Relaxed structures: ZrO2

In ZrO2, one Zr atom in 8 was replaced by Zn or Gd. All runs used one cell of 24 atoms, in which the atoms and the lattice relaxed.

Zn substituting for Zr in ZrO2 (P42/nmc), 1 in 8, spin-polarized, relaxed in PBEsol:
{"group": "I-4m2", "cell": {"a": 7.224, "c": 10.156}, "sites": [["O", "8i", 0, 0.235, 0.9002], ["O", "8i", 0, 0.2369, 0.3972], ["O", "8i", 0, 0.2692, 0.6501], ["O", "8i", 0, 0.2834, 0.1514], ["Zn", "2a", 0, 0, 0], ["Zr", "2b", 0, 0, 0.5], ["Zr", "4f", 0, 0.5, 0.5013], ["Zr", "8h", 0.2481, 0.2519, 0.25]]}

Gd substituting for Zr in ZrO2 (P42/nmc), 1 in 8, spin-polarized, relaxed in PBEsol:
{"group": "I-4m2", "cell": {"a": 7.244, "c": 10.347}, "sites": [["Gd", "2a", 0, 0, 0], ["O", "8i", 0, 0.2281, 0.3536], ["O", "8i", 0, 0.2469, 0.8505], ["O", "8i", 0, 0.2569, 0.6019], ["O", "8i", 0, 0.2712, 0.1125], ["Zr", "2b", 0, 0, 0.5], ["Zr", "4f", 0, 0.5, 0.5034], ["Zr", "8h", 0.2477, 0.2523, 0.25]]}
